Relaxed structures: MgIn2SnO6

In MgIn2SnO6, a fraction x of the In atoms was replaced by Al. Every composition used one cell of 10 atoms with 2 of these sites, and the atoms and the lattice relaxed.

MgIn2SnO6 (R3), relaxed in r2SCAN (VASP):
{"group": "R3", "cell": {"a": 5.388, "c": 14.306}, "sites": [["In", "3a", 0, 0, 0.2847], ["In", "3a", 0, 0, 0.7848], ["Mg", "3a", 0, 0, 0.9996], ["O", "9b", 0.0448, 0.3552, 0.5634], ["O", "9b", 0.0469, 0.6849, 0.0645], ["Sn", "3a", 0, 0, 0.4959]]}

MgIn2SnO6 (R3), relaxed in PBEsol (GPAW):
{"group": "R3", "cell": {"a": 5.386, "c": 14.28}, "sites": [["In", "3a", 0, 0, 0.2846], ["In", "3a", 0, 0, 0.7849], ["Mg", "3a", 0, 0, 0.0001], ["O", "9b", 0.0446, 0.3559, 0.5632], ["O", "9b", 0.0467, 0.6829, 0.0644], ["Sn", "3a", 0, 0, 0.4961]]}

MgIn2SnO6 (R3), relaxed in LDA (Quantum ESPRESSO):
{"group": "R3", "cell": {"a": 5.336, "c": 14.122}, "sites": [["In", "3a", 0, 0, 0.2157], ["In", "3a", 0, 0, 0.7155], ["Mg", "3a", 0, 0, 0.0002], ["O", "9b", 0.017, 0.7131, 0.6025], ["O", "9b", 0.0209, 0.3088, 0.1031], ["Sn", "3a", 0, 0, 0.5033]]}

MgIn2SnO6 (R3), relaxed in OFR2 (VASP):
{"group": "R3", "cell": {"a": 5.387, "c": 14.271}, "sites": [["In", "3a", 0, 0, 0.2157], ["In", "3a", 0, 0, 0.7156], ["Mg", "3a", 0, 0, 0.0002], ["O", "9b", 0.0186, 0.7138, 0.6024], ["O", "9b", 0.0226, 0.3097, 0.103], ["Sn", "3a", 0, 0, 0.5037]]}

MgIn2SnO6 (R3), relaxed in HSE06 (VASP):
{"group": "R3", "cell": {"a": 5.374, "c": 14.314}, "sites": [["In", "3a", 0, 0, 0.2852], ["In", "3a", 0, 0, 0.7855], ["Mg", "3a", 0, 0, 0], ["O", "9b", 0.0428, 0.354, 0.5628], ["O", "9b", 0.0464, 0.6827, 0.0645], ["Sn", "3a", 0, 0, 0.4957]]}

MgAlInSnO6 (R3), relaxed in PBEsol (GPAW):
{"group": "R3", "cell": {"a": 5.192, "c": 14.101}, "sites": [["Al", "3a", 0, 0, 0.2048], ["In", "3a", 0, 0, 0.7142], ["Mg", "3a", 0, 0, 0.9953], ["O", "9b", 0.0112, 0.2911, 0.1095], ["O", "9b", 0.0326, 0.6923, 0.2677], ["Sn", "3a", 0, 0, 0.5058]]}

MgAlInSnO6 (R3), relaxed in LDA (Quantum ESPRESSO):
{"group": "R3", "cell": {"a": 5.14, "c": 13.927}, "sites": [["Al", "3a", 0, 0, 0.2049], ["In", "3a", 0, 0, 0.714], ["Mg", "3a", 0, 0, 0.9954], ["O", "9b", 0.0093, 0.2882, 0.1095], ["O", "9b", 0.0313, 0.6931, 0.2678], ["Sn", "3a", 0, 0, 0.5052]]}

MgAlInSnO6 (R3), relaxed in OFR2 (VASP):
{"group": "R3", "cell": {"a": 5.187, "c": 14.075}, "sites": [["Al", "3a", 0, 0, 0.7951], ["In", "3a", 0, 0, 0.2857], ["Mg", "3a", 0, 0, 0.0043], ["O", "9b", 0.0053, 0.6417, 0.0656], ["O", "9b", 0.0551, 0.3772, 0.5574], ["Sn", "3a", 0, 0, 0.4944]]}

MgAl2SnO6 (R3), relaxed in r2SCAN (VASP):
{"group": "R3", "cell": {"a": 5.01, "c": 13.387}, "sites": [["Al", "3a", 0, 0, 0.2081], ["Al", "3a", 0, 0, 0.7046], ["Mg", "3a", 0, 0, 0.9955], ["O", "9b", 0.05, 0.3482, 0.7745], ["O", "9b", 0.0527, 0.7038, 0.2744], ["Sn", "3a", 0, 0, 0.4966]]}

MgAl2SnO6 (R3), relaxed in OFR2 (VASP):
{"group": "R3", "cell": {"a": 5.017, "c": 13.389}, "sites": [["Al", "3a", 0, 0, 0.2955], ["Al", "3a", 0, 0, 0.7918], ["Mg", "3a", 0, 0, 0.0049], ["O", "9b", 0.0157, 0.3844, 0.5588], ["O", "9b", 0.0158, 0.6303, 0.0587], ["Sn", "3a", 0, 0, 0.5038]]}

MgAl2SnO6 (R3), relaxed in LDA (SIESTA):
{"group": "R3", "cell": {"a": 5.004, "c": 13.213}, "sites": [["Al", "3a", 0, 0, 0.2085], ["Al", "3a", 0, 0, 0.7042], ["Mg", "3a", 0, 0, 0.9923], ["O", "9b", 0.056, 0.7076, 0.2758], ["O", "9b", 0.0563, 0.3494, 0.7752], ["Sn", "3a", 0, 0, 0.4934]]}
